Relaxed structures: Ni8GeSi7

Biaxial strain was applied to Ni8GeSi7 in the (001) plane. Positive strain is tensile. Indices refer to the conventional cell of the ordered crystal (Cm). The atoms and the rest of the lattice relaxed, so that the only stress is the imposed one.

Ni8GeSi7 (Cm), -1.6% biaxial strain in the (001) plane, relaxed in r2SCAN:
{"group": "Cm", "cell": {"a": 11.025, "b": 6.558, "c": 5.248, "beta": 90.1}, "sites": [["Ge", "2a", 0.3323, 0.5, 0.8178], ["Ni", "2a", 0.0322, 0.5, 0.9927], ["Ni", "2a", 0.0324, 0, 0.9949], ["Ni", "2a", 0.4692, 0, 0.4948], ["Ni", "2a", 0.4702, 0.5, 0.4863], ["Ni", "4b", 0.2169, 0.2443, 0.0114], ["Ni", "4b", 0.2809, 0.2451, 0.5026], ["Si", "2a", 0.1645, 0, 0.3213], ["Si", "2a", 0.1657, 0.5, 0.3214], ["Si", "2a", 0.335, 0, 0.8216], ["Si", "4b", 0.0848, 0.2488, 0.68], ["Si", "4b", 0.4166, 0.2472, 0.1806]]}

Ni8GeSi7 (Cm), -1.6% biaxial strain in the (001) plane, relaxed in PBEsol:
{"group": "Cm", "cell": {"a": 10.939, "b": 6.552, "c": 5.254, "beta": 90.11}, "sites": [["Ge", "2a", 0.169, 0, 0.1821], ["Ni", "2a", 0.0309, 0, 0.5151], ["Ni", "2a", 0.0313, 0.5, 0.5067], ["Ni", "2a", 0.4668, 0, 0.0091], ["Ni", "2a", 0.4671, 0.5, 0.0067], ["Ni", "4b", 0.2182, 0.2549, 0.496], ["Ni", "4b", 0.2839, 0.2558, 0.9869], ["Si", "2a", 0.166, 0.5, 0.1791], ["Si", "2a", 0.333, 0, 0.6791], ["Si", "2a", 0.3348, 0.5, 0.6787], ["Si", "4b", 0.0823, 0.2529, 0.8192], ["Si", "4b", 0.4162, 0.2514, 0.3196]]}

Ni8GeSi7 (Cm), -0.8% biaxial strain in the (001) plane, relaxed in r2SCAN:
{"group": "Cm", "cell": {"a": 11.115, "b": 6.611, "c": 5.21, "beta": 90.07}, "sites": [["Ge", "2a", 0.3322, 0.5, 0.8178], ["Ni", "2a", 0.0316, 0.5, 0.993], ["Ni", "2a", 0.0321, 0, 0.9948], ["Ni", "2a", 0.4696, 0, 0.4948], ["Ni", "2a", 0.471, 0.5, 0.4867], ["Ni", "4b", 0.2173, 0.2443, 0.0109], ["Ni", "4b", 0.2803, 0.2451, 0.5027], ["Si", "2a", 0.1647, 0, 0.321], ["Si", "2a", 0.1659, 0.5, 0.3211], ["Si", "2a", 0.3348, 0, 0.8215], ["Si", "4b", 0.0846, 0.249, 0.6801], ["Si", "4b", 0.4168, 0.2474, 0.181]]}

Ni8GeSi7 (Cm), -0.8% biaxial strain in the (001) plane, relaxed in PBEsol:
{"group": "Cm", "cell": {"a": 11.028, "b": 6.605, "c": 5.214, "beta": 90.08}, "sites": [["Ge", "2a", 0.3309, 0.5, 0.8179], ["Ni", "2a", 0.0326, 0.5, 0.9913], ["Ni", "2a", 0.0327, 0, 0.9932], ["Ni", "2a", 0.469, 0, 0.4933], ["Ni", "2a", 0.4698, 0.5, 0.4852], ["Ni", "4b", 0.2165, 0.2443, 0.0125], ["Ni", "4b", 0.2812, 0.2451, 0.5041], ["Si", "2a", 0.1656, 0, 0.3211], ["Si", "2a", 0.1672, 0.5, 0.3207], ["Si", "2a", 0.3338, 0, 0.8209], ["Si", "4b", 0.0835, 0.2488, 0.6804], ["Si", "4b", 0.4179, 0.2473, 0.1811]]}

Ni8GeSi7 (Cm), +0.8% biaxial strain in the (001) plane, relaxed in r2SCAN:
{"group": "Cm", "cell": {"a": 11.294, "b": 6.718, "c": 5.134, "beta": 90.05}, "sites": [["Ge", "2a", 0.1679, 0, 0.1828], ["Ni", "2a", 0.0273, 0, 0.5126], ["Ni", "2a", 0.0295, 0.5, 0.505], ["Ni", "2a", 0.4687, 0.5, 0.0056], ["Ni", "2a", 0.4698, 0, 0.0066], ["Ni", "4b", 0.2211, 0.2549, 0.4972], ["Ni", "4b", 0.2816, 0.2556, 0.99], ["Si", "2a", 0.1656, 0.5, 0.179], ["Si", "2a", 0.3339, 0, 0.68], ["Si", "2a", 0.3347, 0.5, 0.6799], ["Si", "4b", 0.0828, 0.2523, 0.8178], ["Si", "4b", 0.4159, 0.2506, 0.3192]]}

Ni8GeSi7 (Cm), +0.8% biaxial strain in the (001) plane, relaxed in PBEsol:
{"group": "Cm", "cell": {"a": 11.206, "b": 6.712, "c": 5.133, "beta": 90.05}, "sites": [["Ge", "2a", 0.3307, 0.5, 0.8175], ["Ni", "2a", 0.0313, 0.5, 0.9919], ["Ni", "2a", 0.032, 0, 0.993], ["Ni", "2a", 0.4698, 0, 0.4935], ["Ni", "2a", 0.4714, 0.5, 0.486], ["Ni", "4b", 0.2175, 0.2443, 0.0116], ["Ni", "4b", 0.28, 0.2451, 0.5041], ["Si", "2a", 0.1662, 0, 0.3204], ["Si", "2a", 0.1675, 0.5, 0.3197], ["Si", "2a", 0.3333, 0, 0.8206], ["Si", "4b", 0.083, 0.2492, 0.6809], ["Si", "4b", 0.4184, 0.2477, 0.1821]]}

Ni8GeSi7 (Cm), +1.6% biaxial strain in the (001) plane, relaxed in r2SCAN:
{"group": "Cm", "cell": {"a": 11.383, "b": 6.771, "c": 5.082, "beta": 90.02}, "sites": [["Ge", "2a", 0.168, 0, 0.1832], ["Ni", "2a", 0.0263, 0, 0.5125], ["Ni", "2a", 0.0288, 0.5, 0.5052], ["Ni", "2a", 0.4692, 0.5, 0.006], ["Ni", "2a", 0.4707, 0, 0.0067], ["Ni", "4b", 0.222, 0.2548, 0.4969], ["Ni", "4b", 0.2808, 0.2555, 0.9902], ["Si", "2a", 0.1659, 0.5, 0.1793], ["Si", "2a", 0.3338, 0, 0.6807], ["Si", "2a", 0.3344, 0.5, 0.6804], ["Si", "4b", 0.0825, 0.2521, 0.817], ["Si", "4b", 0.4162, 0.2504, 0.3188]]}

Ni8GeSi7 (Cm), +1.6% biaxial strain in the (001) plane, relaxed in PBEsol:
{"group": "Cm", "cell": {"a": 11.295, "b": 6.765, "c": 5.081, "beta": 90.03}, "sites": [["Ge", "2a", 0.1694, 0, 0.1827], ["Ni", "2a", 0.0276, 0, 0.5137], ["Ni", "2a", 0.0297, 0.5, 0.5065], ["Ni", "2a", 0.4684, 0.5, 0.0073], ["Ni", "2a", 0.4695, 0, 0.0081], ["Ni", "4b", 0.2208, 0.2548, 0.4957], ["Ni", "4b", 0.2818, 0.2555, 0.9888], ["Si", "2a", 0.167, 0.5, 0.1795], ["Si", "2a", 0.3324, 0, 0.6808], ["Si", "2a", 0.3334, 0.5, 0.68], ["Si", "4b", 0.0813, 0.2521, 0.8173], ["Si", "4b", 0.4174, 0.2505, 0.3188]]}

Ni8GeSi7 (Cm), +1.6% biaxial strain in the (001) plane, other dimensions held, relaxed in r2SCAN:
{"group": "Cm", "cell": {"a": 11.383, "b": 6.771, "c": 5.174, "beta": 90.06}, "sites": [["Ge", "2a", 0.1677, 0, 0.1841], ["Ni", "2a", 0.0266, 0, 0.5118], ["Ni", "2a", 0.029, 0.5, 0.5041], ["Ni", "2a", 0.4691, 0.5, 0.0045], ["Ni", "2a", 0.4704, 0, 0.0055], ["Ni", "4b", 0.2217, 0.255, 0.4983], ["Ni", "4b", 0.281, 0.2558, 0.9909], ["Si", "2a", 0.1654, 0.5, 0.18], ["Si", "2a", 0.3342, 0, 0.681], ["Si", "2a", 0.3349, 0.5, 0.6811], ["Si", "4b", 0.083, 0.2523, 0.8167], ["Si", "4b", 0.4156, 0.2506, 0.3181]]}

Ni8GeSi7 (Cm), +1.6% biaxial strain in the (001) plane, other dimensions held, relaxed in PBEsol:
{"group": "Cm", "cell": {"a": 11.295, "b": 6.765, "c": 5.175, "beta": 90.07}, "sites": [["Ge", "2a", 0.1691, 0, 0.1838], ["Ni", "2a", 0.0279, 0, 0.5132], ["Ni", "2a", 0.0298, 0.5, 0.5055], ["Ni", "2a", 0.4684, 0.5, 0.006], ["Ni", "2a", 0.4693, 0, 0.0072], ["Ni", "4b", 0.2206, 0.255, 0.4969], ["Ni", "4b", 0.282, 0.2558, 0.9893], ["Si", "2a", 0.1665, 0.5, 0.1805], ["Si", "2a", 0.3327, 0, 0.6814], ["Si", "2a", 0.3339, 0.5, 0.6809], ["Si", "4b", 0.0818, 0.2523, 0.8167], ["Si", "4b", 0.4169, 0.2508, 0.3179]]}
